Relaxed structures: AuAl2

In AuAl2, one Al atom in 16 was replaced by Zn, Ge or Sn. All runs used one cell of 24 atoms, in which the atoms and the lattice relaxed.

AuAl2 (Fm-3m), relaxed in PBEsol+D3 (GPAW):
{"group": "Fm-3m", "cell": {"a": 5.958}, "sites": [["Al", "8c", 0.25, 0.25, 0.25], ["Au", "4a", 0, 0, 0]]}

Zn substituting for Al in AuAl2 (Fm-3m), 1 in 16, relaxed in r2SCAN (VASP):
{"group": "F-43m", "cell": {"a": 12.015}, "sites": [["Al", "4b", 0, 0, 0.5], ["Al", "4c", 0.25, 0.25, 0.25], ["Al", "4d", 0.25, 0.25, 0.75], ["Al", "24f", 0, 0, 0.2486], ["Al", "24g", 0.001, 0.25, 0.75], ["Au", "16e", 0.1249, 0.1249, 0.6249], ["Au", "16e", 0.1267, 0.1267, 0.1267], ["Zn", "4a", 0, 0, 0]]}

Zn substituting for Al in AuAl2 (Fm-3m), 1 in 16, relaxed in PBEsol (VASP):
{"group": "F-43m", "cell": {"a": 12.001}, "sites": [["Al", "4b", 0, 0, 0.5], ["Al", "4c", 0.25, 0.25, 0.25], ["Al", "4d", 0.25, 0.25, 0.75], ["Al", "24f", 0, 0, 0.2482], ["Al", "24g", 0.0008, 0.25, 0.75], ["Au", "16e", 0.1249, 0.1249, 0.6249], ["Au", "16e", 0.1266, 0.1266, 0.1266], ["Zn", "4a", 0, 0, 0]]}

Zn substituting for Al in AuAl2 (Fm-3m), 1 in 16, relaxed in PBEsol+D3 (GPAW):
{"group": "F-43m", "cell": {"a": 11.911}, "sites": [["Al", "4b", 0, 0, 0.5], ["Al", "4c", 0.25, 0.25, 0.25], ["Al", "4d", 0.25, 0.25, 0.75], ["Al", "24f", 0, 0, 0.2481], ["Al", "24g", 0.0007, 0.25, 0.75], ["Au", "16e", 0.1249, 0.1249, 0.6249], ["Au", "16e", 0.1267, 0.1267, 0.1267], ["Zn", "4a", 0, 0, 0]]}

Ge substituting for Al in AuAl2 (Fm-3m), 1 in 16, relaxed in r2SCAN (VASP):
{"group": "F-43m", "cell": {"a": 12.021}, "sites": [["Al", "4b", 0, 0, 0.5], ["Al", "4c", 0.25, 0.25, 0.25], ["Al", "4d", 0.25, 0.25, 0.75], ["Al", "24f", 0, 0, 0.252], ["Al", "24g", 0.0011, 0.25, 0.75], ["Au", "16e", 0.1252, 0.1252, 0.6252], ["Au", "16e", 0.1264, 0.1264, 0.1264], ["Ge", "4a", 0, 0, 0]]}

Ge substituting for Al in AuAl2 (Fm-3m), 1 in 16, relaxed in PBEsol (VASP):
{"group": "F-43m", "cell": {"a": 12.012}, "sites": [["Al", "4b", 0, 0, 0.5], ["Al", "4c", 0.25, 0.25, 0.25], ["Al", "4d", 0.25, 0.25, 0.75], ["Al", "24f", 0, 0, 0.2518], ["Al", "24g", 0.0011, 0.25, 0.75], ["Au", "16e", 0.1252, 0.1252, 0.6252], ["Au", "16e", 0.1264, 0.1264, 0.1264], ["Ge", "4a", 0, 0, 0]]}

Ge substituting for Al in AuAl2 (Fm-3m), 1 in 16, relaxed in PBEsol+D3 (GPAW):
{"group": "F-43m", "cell": {"a": 11.924}, "sites": [["Al", "4b", 0, 0, 0.5], ["Al", "4c", 0.25, 0.25, 0.25], ["Al", "4d", 0.25, 0.25, 0.75], ["Al", "24f", 0, 0, 0.2517], ["Al", "24g", 0.0009, 0.25, 0.75], ["Au", "16e", 0.1252, 0.1252, 0.6252], ["Au", "16e", 0.1262, 0.1262, 0.1262], ["Ge", "4a", 0, 0, 0]]}

Sn substituting for Al in AuAl2 (Fm-3m), 1 in 16, relaxed in r2SCAN (VASP):
{"group": "F-43m", "cell": {"a": 12.088}, "sites": [["Al", "4b", 0, 0, 0.5], ["Al", "4c", 0.25, 0.25, 0.25], ["Al", "4d", 0.25, 0.25, 0.75], ["Al", "24f", 0, 0, 0.2543], ["Al", "24g", 0.0012, 0.25, 0.75], ["Au", "16e", 0.1254, 0.1254, 0.6254], ["Au", "16e", 0.129, 0.129, 0.129], ["Sn", "4a", 0, 0, 0]]}

Sn substituting for Al in AuAl2 (Fm-3m), 1 in 16, relaxed in PBEsol (VASP):
{"group": "F-43m", "cell": {"a": 12.076}, "sites": [["Al", "4b", 0, 0, 0.5], ["Al", "4c", 0.25, 0.25, 0.25], ["Al", "4d", 0.25, 0.25, 0.75], ["Al", "24f", 0, 0, 0.2541], ["Al", "24g", 0.0011, 0.25, 0.75], ["Au", "16e", 0.1254, 0.1254, 0.6254], ["Au", "16e", 0.1289, 0.1289, 0.1289], ["Sn", "4a", 0, 0, 0]]}

Sn substituting for Al in AuAl2 (Fm-3m), 1 in 16, relaxed in PBEsol+D3 (GPAW):
{"group": "F-43m", "cell": {"a": 11.988}, "sites": [["Al", "4b", 0, 0, 0.5], ["Al", "4c", 0.25, 0.25, 0.25], ["Al", "4d", 0.25, 0.25, 0.75], ["Al", "24f", 0, 0, 0.2538], ["Al", "24g", 0.0011, 0.25, 0.75], ["Au", "16e", 0.1254, 0.1254, 0.6254], ["Au", "16e", 0.1289, 0.1289, 0.1289], ["Sn", "4a", 0, 0, 0]]}
